Computed properties of Ta2HfW3 (Cmmm)

Ta2HfW3 was modelled from Ta2NbW3 (Cmmm; itself made from W by substitution) by replacing Nb by Hf.

How was it computed?
Structure relaxed by r2SCAN in a DFT program. Relaxed separately: the hybrid HSE06.

Computing times, on virtual CPUs of a shared AMD EPYC server
Method | k-points | One run
r2SCAN | 14×14×3 | 77 s on 1 CPU
r2SCAN+D3(BJ)-ATM | 14×14×3 | 54 s on 1 CPU
HSE06 | 11×11×3 | 47 s on 6 CPUs
HISS+SOC | 11×11×3 | 1.7 min on 16 CPUs
One run is the wall time to compute the 6-atom cell from scratch, at fixed geometry with those k-points, plus any analysis of its bands, orbitals and charges, which differs between methods.

The plasma energy is the unscreened one, from the bands' slopes on the Fermi surface, which was sampled on a fine grid of its own, and not on the k-mesh. It is not the plasmon's energy, which is shifted by transitions between bands. Among metals that have been measured, Drude fits to optical data mostly come within 10% of such values for simple and noble metals. They are up to about 40% lower for transition metals and their compounds, and lower still for strongly correlated ones. The mean over directions is a root mean square. Spin-orbit coupling can matter with Hf, Ta and W: in tests on metals with 5d elements, it lowered the plasma energy by 5% typically and 17% at most. The resistivity is only the part that phonons cause in a perfect, ordered crystal, by the Boltzmann equation with harmonic phonons and no thermal expansion. In tests, half of 74 compounds measured 1.1 to 2 times r2SCAN's value, or 1.2 to 2.1 times PBEsol's, in part from their defects. A quarter measured more, carbides often several times as much, and a few about a third less than was computed. Spin-orbit coupling is left out, and can matter with Hf or Ta or W: in tests with Ta, W, Re, Ir and Pt, leaving it out put the resistivity 4 to 36% low. The mean over directions is the inverse of the mean conductivity, and is near a polycrystal's value. HSE06 tends to make a metal's bands too wide and its moments too large, so a GGA is often nearer to measurement.

Where are the atoms?
The crystal is orthorhombic (Cmmm). Its primitive cell in extended XYZ format, in Å:
6
Lattice="1.6249 -2.3325 0 1.6249 2.3325 0 0 0 13.6495" pbc="T T T"
Hf 1.625 0 6.825
Ta 1.625 0 2.236
Ta 1.625 0 11.414
W 0 0 0
W 0 0 4.458
W 0 0 9.192

What does the calculation predict?
Formation energy (eV/atom): r2SCAN gives 0.047, HSE06 gives 0.078
Volume per atom (Å³): r2SCAN gives 17.24, HSE06 gives 17.26
Resistivity from phonons at 300 K (mean over directions), in μΩ cm: r2SCAN gives 15.9
Drude plasma energy (mean over directions), in eV: r2SCAN gives 6.97

It has no band gap in r2SCAN, and the states at the Fermi level are mainly W d and Ta d. It has none in HSE06 or HISS+SOC either.

What is known of its stability?
At 0 K, r2SCAN finds no imaginary vibration in a supercell of 300 atoms. In r2SCAN it is unstable against its elements.